Relaxed structures: CdRh2In

In CdRh2In, every In atom was replaced by Al, Zn or Sn. Each began in the structure of CdRh2In, and the atoms and the lattice relaxed within its symmetry.

CdRh2In (Fm-3m), relaxed in mBEEF (VASP):
{"group": "Fm-3m", "cell": {"a": 6.377}, "sites": [["Cd", "4a", 0, 0, 0], ["In", "4b", 0, 0, 0.5], ["Rh", "8c", 0.25, 0.25, 0.25]]}

CdRh2In (Fm-3m), relaxed in HISS (our DFT code):
{"group": "Fm-3m", "cell": {"a": 6.355}, "sites": [["Cd", "4a", 0, 0, 0], ["In", "4b", 0, 0, 0.5], ["Rh", "8c", 0.25, 0.25, 0.25]]}

CdRh2Al (Fm-3m), relaxed in PBEsol (our DFT code):
{"group": "Fm-3m", "cell": {"a": 6.156}, "sites": [["Al", "4b", 0, 0, 0.5], ["Cd", "4a", 0, 0, 0], ["Rh", "8c", 0.25, 0.25, 0.25]]}

CdRh2Al (Fm-3m), relaxed in mBEEF (VASP):
{"group": "Fm-3m", "cell": {"a": 6.164}, "sites": [["Al", "4b", 0, 0, 0.5], ["Cd", "4a", 0, 0, 0], ["Rh", "8c", 0.25, 0.25, 0.25]]}

CdRh2Al (Fm-3m), relaxed in HSE06 (our DFT code):
{"group": "Fm-3m", "cell": {"a": 6.172}, "sites": [["Al", "4b", 0, 0, 0.5], ["Cd", "4a", 0, 0, 0], ["Rh", "8c", 0.25, 0.25, 0.25]]}

CdRh2Al (Fm-3m), relaxed in HISS (our DFT code):
{"group": "Fm-3m", "cell": {"a": 6.152}, "sites": [["Al", "4b", 0, 0, 0.5], ["Cd", "4a", 0, 0, 0], ["Rh", "8c", 0.25, 0.25, 0.25]]}

CdRh2Zn (Fm-3m), relaxed in PBEsol (our DFT code):
{"group": "Fm-3m", "cell": {"a": 6.16}, "sites": [["Cd", "4a", 0, 0, 0], ["Rh", "8c", 0.25, 0.25, 0.25], ["Zn", "4b", 0, 0, 0.5]]}

CdRh2Zn (Fm-3m), relaxed in LDA (GPAW):
{"group": "Fm-3m", "cell": {"a": 6.107}, "sites": [["Cd", "4a", 0, 0, 0], ["Rh", "8c", 0.25, 0.25, 0.25], ["Zn", "4b", 0, 0, 0.5]]}

CdRh2Zn (Fm-3m), relaxed in mBEEF (VASP):
{"group": "Fm-3m", "cell": {"a": 6.189}, "sites": [["Cd", "4a", 0, 0, 0], ["Rh", "8c", 0.25, 0.25, 0.25], ["Zn", "4b", 0, 0, 0.5]]}

CdRh2Zn (Fm-3m), relaxed in HSE06 (our DFT code):
{"group": "Fm-3m", "cell": {"a": 6.204}, "sites": [["Cd", "4a", 0, 0, 0], ["Rh", "8c", 0.25, 0.25, 0.25], ["Zn", "4b", 0, 0, 0.5]]}

CdRh2Zn (Fm-3m), relaxed in HISS (our DFT code):
{"group": "Fm-3m", "cell": {"a": 6.184}, "sites": [["Cd", "4a", 0, 0, 0], ["Rh", "8c", 0.25, 0.25, 0.25], ["Zn", "4b", 0, 0, 0.5]]}

CdRh2Sn (Fm-3m), relaxed in r2SCAN (our DFT code):
{"group": "Fm-3m", "cell": {"a": 6.391}, "sites": [["Cd", "4a", 0, 0, 0], ["Rh", "8c", 0.25, 0.25, 0.25], ["Sn", "4b", 0, 0, 0.5]]}

CdRh2Sn (Fm-3m), relaxed in mBEEF (VASP):
{"group": "Fm-3m", "cell": {"a": 6.37}, "sites": [["Cd", "4a", 0, 0, 0], ["Rh", "8c", 0.25, 0.25, 0.25], ["Sn", "4b", 0, 0, 0.5]]}

CdRh2Sn (Fm-3m), relaxed in HSE06 (our DFT code):
{"group": "Fm-3m", "cell": {"a": 6.375}, "sites": [["Cd", "4a", 0, 0, 0], ["Rh", "8c", 0.25, 0.25, 0.25], ["Sn", "4b", 0, 0, 0.5]]}

CdRh2Sn (Fm-3m), relaxed in HISS (our DFT code):
{"group": "Fm-3m", "cell": {"a": 6.348}, "sites": [["Cd", "4a", 0, 0, 0], ["Rh", "8c", 0.25, 0.25, 0.25], ["Sn", "4b", 0, 0, 0.5]]}

CdRh2Al (Fm-3m), held on the lattice of CdRh2In, relaxed in r2SCAN (our DFT code):
{"group": "Fm-3m", "cell": {"a": 6.387}, "sites": [["Al", "4b", 0, 0, 0.5], ["Cd", "4a", 0, 0, 0], ["Rh", "8c", 0.25, 0.25, 0.25]]}

CdRh2Al (Fm-3m), held on the lattice of CdRh2In, relaxed in PBEsol (our DFT code):
{"group": "Fm-3m", "cell": {"a": 6.35}, "sites": [["Al", "4b", 0, 0, 0.5], ["Cd", "4a", 0, 0, 0], ["Rh", "8c", 0.25, 0.25, 0.25]]}

CdRh2Al (Fm-3m), held on the lattice of CdRh2In, relaxed in mBEEF (VASP):
{"group": "Fm-3m", "cell": {"a": 6.377}, "sites": [["Al", "4b", 0, 0, 0.5], ["Cd", "4a", 0, 0, 0], ["Rh", "8c", 0.25, 0.25, 0.25]]}

CdRh2Al (Fm-3m), held on the lattice of CdRh2In, relaxed in HSE06 (our DFT code):
{"group": "Fm-3m", "cell": {"a": 6.379}, "sites": [["Al", "4b", 0, 0, 0.5], ["Cd", "4a", 0, 0, 0], ["Rh", "8c", 0.25, 0.25, 0.25]]}

CdRh2Al (Fm-3m), held on the lattice of CdRh2In, relaxed in HISS (our DFT code):
{"group": "Fm-3m", "cell": {"a": 6.355}, "sites": [["Al", "4b", 0, 0, 0.5], ["Cd", "4a", 0, 0, 0], ["Rh", "8c", 0.25, 0.25, 0.25]]}
